Hf3Cr3AsP2 (P-62m)

Hf3Cr3AsP2 was derived from HfCrP (P-62m) by replacing 33.3% of the P by As in an ordered pattern.

We optimised the atoms and lattice with plane-wave r2SCAN in our DFT code, keeping the symmetry. For comparison we relaxed it with the hybrid HSE06 (our DFT code), PBEsol (our DFT code) and the machine-learned potential MACE-MPA-0.

Computing times, on virtual CPUs of a shared AMD EPYC server
Method | k-points | One run
r2SCAN (our DFT code) | 6×6×10 | 69 s on 1 CPU
r2SCAN (VASP) | 6×6×10 | not given
PBEsol (our DFT code) | 6×6×10 | 45 s on 1 CPU
r2SCAN+rVV10 (our DFT code) | 6×6×10 | 38 s on 1 CPU
MGGAC (VASP) | 6×6×10 | not given
HSE06 (our DFT code) | 6×6×10 | 68 s on 8 CPUs
HSE03 (our DFT code) | 6×6×10 | 58 s on 8 CPUs
MACE-MPA-0 | n/a | under 1 s on 1 CPU
PBEsol+DMFT (w2dynamics) | 10×6×6 | not given
One run is the wall time to compute the 9-atom cell from scratch, at fixed geometry with those k-points, plus any analysis of its bands, orbitals and charges, which differs between methods. DMFT's k-points and times are for primitive cells, which can have fewer atoms, and one run covers its bands and all the iterations of its loop.

The properties listed below are for a state with no moment on Cr. The formation energy's elemental references include orthorhombic P. HSE06 tends to make a metal's bands too wide and its moments too large, so a GGA is often nearer to measurement. The density of states is a broadened average over interpolated bands, and can be 20% or more from the value at the Fermi level itself.

Formation energy (eV/atom): r2SCAN gives −0.752, HSE06 gives −0.555, PBEsol gives −0.847, MACE-MPA-0 gives −0.742
Volume per atom (Å³): r2SCAN gives 14.57, HSE06 gives 14.49, PBEsol gives 14.29, MACE-MPA-0 gives 14.70
Bulk modulus (GPa): MACE-MPA-0 gives 174
Density of states within 0.4 eV of E_F (states/eV per atom): r2SCAN gives 0.69, HSE06 gives 0.50, PBEsol gives 0.68

It has no band gap in r2SCAN, and the states at the Fermi level are mainly Cr d. It has none in HSE06 or HSE03 either. Dynamical mean-field theory (PBEsol+DMFT in w2dynamics; U = 4.5 eV and J = 0.7 eV on Cr d; a static U of 2 eV on As p and 2 eV on P p) describes the paramagnet at 600 K. Such results depend on U and J, and some true Mott insulators stay metals. The paramagnet is a Fermi liquid. It has a mass enhancement of 1.4 and no large unscreened d moment.

At 0 K, MACE-MPA-0 finds no imaginary vibration in a supercell of 72 atoms. Its r2SCAN energy of mixing from HfCrP and HfCrAs in the P-62m structure is +32 meV/atom.

data_Hf3Cr3AsP2
_symmetry_space_group_name_H-M 'P-62m'
_symmetry_Int_Tables_number 189
_cell_length_a 6.654
_cell_length_b 6.654
_cell_length_c 3.42
_cell_angle_alpha 90
_cell_angle_beta 90
_cell_angle_gamma 120
loop_
_atom_site_label
_atom_site_fract_x
_atom_site_fract_y
_atom_site_fract_z
As1 0 0 0
P1 0.3333 0.6667 0.5
Cr1 0 0.257 0.5
Hf1 0 0.5907 0